Hexagonal Ti6CoCu from first principles

Ti6CoCu was built from V6CoCu (P-6m2; itself made from Mn3Pt by substitution) by replacing V by Ti.

How was it computed?
VASP relaxed the cell in PBE, with PBE PAW potentials (Ti_sv, Co, Cu), a 500 eV cutoff, Gaussian smearing of 0.1 eV. A copy was also relaxed with the machine-learned potential MACE-MPA-0.

Computing times, on virtual CPUs of a shared server
Method | k-points | One run
PBE (VASP) | 8×8×8 | 5.3 min on 6 CPUs
MACE-MPA-0 | n/a | under 1 s on 1 CPU
One run is the wall time to compute the 8-atom cell from scratch, at fixed geometry with those k-points, plus any analysis of its bands, orbitals and charges, which differs between methods.

A machine-learned potential finds that this structure, once disturbed, distorts and gains at least 82 meV per atom. The density of states is a broadened average over interpolated bands, and can be 20% or more from the value at the Fermi level itself. The spins were started parallel, and another order may lie lower.

Where are the atoms?
The crystal is hexagonal, P-6m2 (No. 187), with a = 5.514 Å, c = 4.679 Å. Its sites are Ti 3j (0.5071, 0.0142, 0), 3k (0.1622, 0.3245, 1/2); Co 1f (2/3, 1/3, 1/2); Cu 1a (0, 0, 0).

What does the calculation predict?
Property | PBE | MACE-MPA-0
Formation energy (eV/atom) | −0.002 | −0.028
Spin moment per atom (μB) | 0.03 | n/a
Volume per atom (Å³) | 15.40 | 15.17
Density of states at E_F (states/eV per atom) | 1.39 | n/a

It has no band gap in PBE, and the states at the Fermi level are mainly Ti d.

What is known of its stability?
At 0 K, MACE-MPA-0 finds it unstable against strain.